Computed properties of Ag6SiWO8 (R3)

This crystal was built from Ag6SiMoO8 (R3; itself made from Ag3PO4 by substitution) by replacing Mo by W.

Method
We optimised the atoms and lattice with plane-wave PBE in VASP, keeping the symmetry. We then ran the hybrid HSE06 (VASP) on the result. For comparison we relaxed it with the machine-learned potential PET-OMat-S.

Computing times, on virtual CPUs of a shared server
Method | k-points | One run
PBE (VASP) | 4×4×4 | 3 min on 2 CPUs
mBJ (VASP) | 4×4×4 | 11 min on 8 CPUs
HSE06 (VASP) | 2×2×2 | 7.9 min on 2 CPUs
PET-OMat-S | n/a | under 1 s on 1 CPU
One run is the wall time to compute the 16-atom cell from scratch, at fixed geometry with those k-points, plus any analysis of its bands, orbitals and charges, which differs between methods.

Spin-orbit coupling is left out of the properties listed below, though the crystal holds W.

Structure
The crystal is trigonal (R3). Its primitive cell in fractional coordinates:
a, b, c = 6.358, 6.358, 6.358 Å; α, β, γ = 94.47°, 94.47°, 94.47°
O 0.162 0.162 0.162
O 0.7909 0.9257 0.1298
O 0.1298 0.7909 0.9257
O 0.9257 0.1298 0.7909
O 0.6017 0.4692 0.2367
O 0.4692 0.2367 0.6017
O 0.6689 0.6689 0.6689
O 0.2367 0.6017 0.4692
Si 0.9959 0.9959 0.9959
W 0.4933 0.4933 0.4933
Ag 0.9435 0.4157 0.2722
Ag 0.4157 0.2722 0.9435
Ag 0.2722 0.9435 0.4157
Ag 0.8324 0.0113 0.4687
Ag 0.0113 0.4687 0.8324
Ag 0.4687 0.8324 0.0113

Properties
Band gap (eV): PBE gives 0.74, HSE06 gives 2.04
Formation energy (eV/atom): PBE gives −1.066
Volume per atom (Å³): PBE gives 15.91, PET-OMat-S gives 15.96
Bulk modulus (GPa): PET-OMat-S gives 48
Harmonic-mean electron mass (m_e): PBE gives 0.539

In PBE the gap is indirect; the valence edge is mainly Ag d and O p; the conduction edge is mainly Ag d and Ag s.

Stability
At 0 K, PET-OMat-S finds no imaginary vibration at the zone centre.